Relaxed structures: Pb2HfTiS6

In Pb2HfTiS6, every Ti atom was replaced by Zr, Nb or Sn. Each began in the structure of Pb2HfTiS6, and the atoms and the lattice relaxed within its symmetry.

Pb2HfZrS6 (Pmm2), held on the lattice of Pb2HfTiS6, relaxed in PBE (VASP):
{"group": "Pmm2", "cell": {"a": 4.777, "b": 9.493, "c": 5.707}, "sites": [["Hf", "1b", 0, 0.5, 0.8674], ["Pb", "2h", 0.5, 0.2519, 0.296], ["S", "1a", 0, 0, 0.4605], ["S", "1b", 0, 0.5, 0.4632], ["S", "1c", 0.5, 0, 0.0101], ["S", "1d", 0.5, 0.5, 0.0009], ["S", "2g", 0, 0.2515, 0.01], ["Zr", "1a", 0, 0, 0.866]]}
